Computed properties of In2GaAl3N6 (Cm)

The starting structure is that of AlN (P6_3mc), with 1/3 of the Al replaced by In and 1/6 of the Al replaced by Ga in one ordered arrangement.

The geometry is from PBEsol (VASP, 520 eV cutoff) under symmetry constraints. Single-point runs followed with the hybrid HSE06@PBE (GPAW). Values from the machine-learned potential PET-OMat-S follow a separate relaxation.

Computing times, on virtual CPUs of a shared server
Method | k-points | One run
PBEsol (VASP) | 8×8×3 | not given
TPSS (VASP) | 8×8×3 | not given
HSE06@PBE (GPAW) | 4×4×2 | 5.7 min on 4 CPUs
PET-OMat-S | n/a | under 1 s on 1 CPU
One run is the wall time to compute the 12-atom cell from scratch, at fixed geometry with those k-points, plus any analysis of its bands, orbitals and charges, which differs between methods.

{"space_group": "Cm (No. 8)", "abc_angstrom": [12.029, 3.245, 7.714], "angles": [90, 104.85, 90], "sites": [["N", "2a", 0.2714, 0, 0.4238], ["N", "2a", 0.3161, 0, 0.0143], ["N", "2a", 0.9184, 0, 0.7538], ["N", "2a", 0.9721, 0, 0.3396], ["N", "2a", 0.594, 0, 0.0326], ["N", "2a", 0.6697, 0, 0.6902], ["Al", "2a", 0.7829, 0, 0.5628], ["Al", "2a", 0.7276, 0, 0.9404], ["Al", "2a", 0.4384, 0, 0.891], ["Ga", "2a", 0.3823, 0, 0.2752], ["In", "2a", 0.1119, 0, 0.2153], ["In", "2a", 0.0552, 0, 0.6209]]}

Band gap (eV): PBEsol gives 1.67, HSE06@PBE gives 2.88
Formation energy (eV/atom): PBEsol gives −0.827, PET-OMat-S gives −0.757
Volume per atom (Å³): PBEsol gives 12.13, PET-OMat-S gives 12.45
Bulk modulus (GPa): PET-OMat-S gives 159
Harmonic-mean electron mass (m_e): PBEsol gives 0.195

In PBEsol the gap is direct; the valence edge is mainly N p.

At 0 K, PET-OMat-S finds no imaginary vibration in a supercell of 24 atoms.